Relaxed structures: ZnAl2O4

In ZnAl2O4, one Al atom in 16 was replaced by Sc or Hf. All runs used one cell of 56 atoms, in which the atoms and the lattice relaxed.

Sc substituting for Al in ZnAl2O4 (Fd-3m), 1 in 16, relaxed in r2SCAN (our DFT code):
{"group": "R-3m", "cell": {"a": 11.449, "c": 14.144}, "sites": [["Al", "9e", 0, 0.5, 0], ["Al", "18g", 0, 0.2501, 0.5], ["Al", "18h", 0.0837, 0.1674, 0.1711], ["O", "6c", 0, 0, 0.2392], ["O", "18h", 0.0014, 0.5007, 0.7649], ["O", "18h", 0.0777, 0.1553, 0.9022], ["O", "18h", 0.0928, 0.1855, 0.4221], ["O", "36i", 0.0198, 0.261, 0.2469], ["Sc", "3a", 0, 0, 0], ["Zn", "6c", 0, 0, 0.3773], ["Zn", "18h", 0.0019, 0.501, 0.3742]]}

Sc substituting for Al in ZnAl2O4 (Fd-3m), 1 in 16, relaxed in PBEsol (VASP):
{"group": "R-3m", "cell": {"a": 11.474, "c": 14.169}, "sites": [["Al", "9e", 0, 0.5, 0], ["Al", "18g", 0, 0.2501, 0.5], ["Al", "18h", 0.0837, 0.1673, 0.1709], ["O", "6c", 0, 0, 0.2391], ["O", "18h", 0.0014, 0.5007, 0.7648], ["O", "18h", 0.0776, 0.1553, 0.9024], ["O", "18h", 0.0927, 0.1855, 0.4221], ["O", "36i", 0.0196, 0.2609, 0.2469], ["Sc", "3a", 0, 0, 0], ["Zn", "6c", 0, 0, 0.3772], ["Zn", "18h", 0.0018, 0.5009, 0.3742]]}

Hf substituting for Al in ZnAl2O4 (Fd-3m), 1 in 16, relaxed in r2SCAN (our DFT code):
{"group": "R-3m", "cell": {"a": 11.471, "c": 14.278}, "sites": [["Al", "9e", 0, 0.5, 0], ["Al", "18g", 0, 0.2497, 0.5], ["Al", "18h", 0.0843, 0.1687, 0.174], ["Hf", "3a", 0, 0, 0], ["O", "6c", 0, 0, 0.2394], ["O", "18h", 0.002, 0.501, 0.7665], ["O", "18h", 0.0773, 0.1545, 0.9011], ["O", "18h", 0.093, 0.186, 0.4221], ["O", "36i", 0.0195, 0.2611, 0.2474], ["Zn", "6c", 0, 0, 0.3775], ["Zn", "18h", 0.0028, 0.5014, 0.3721]]}

Hf substituting for Al in ZnAl2O4 (Fd-3m), 1 in 16, relaxed in PBEsol (VASP):
{"group": "R-3m", "cell": {"a": 11.506, "c": 14.283}, "sites": [["Al", "9e", 0, 0.5, 0], ["Al", "18g", 0, 0.2498, 0.5], ["Al", "18h", 0.0844, 0.1687, 0.1733], ["Hf", "3a", 0, 0, 0], ["O", "6c", 0, 0, 0.2384], ["O", "18h", 0.0021, 0.5011, 0.7661], ["O", "18h", 0.0771, 0.1542, 0.9029], ["O", "18h", 0.093, 0.186, 0.422], ["O", "36i", 0.0194, 0.2609, 0.2471], ["Zn", "6c", 0, 0, 0.3774], ["Zn", "18h", 0.0036, 0.5018, 0.3723]]}
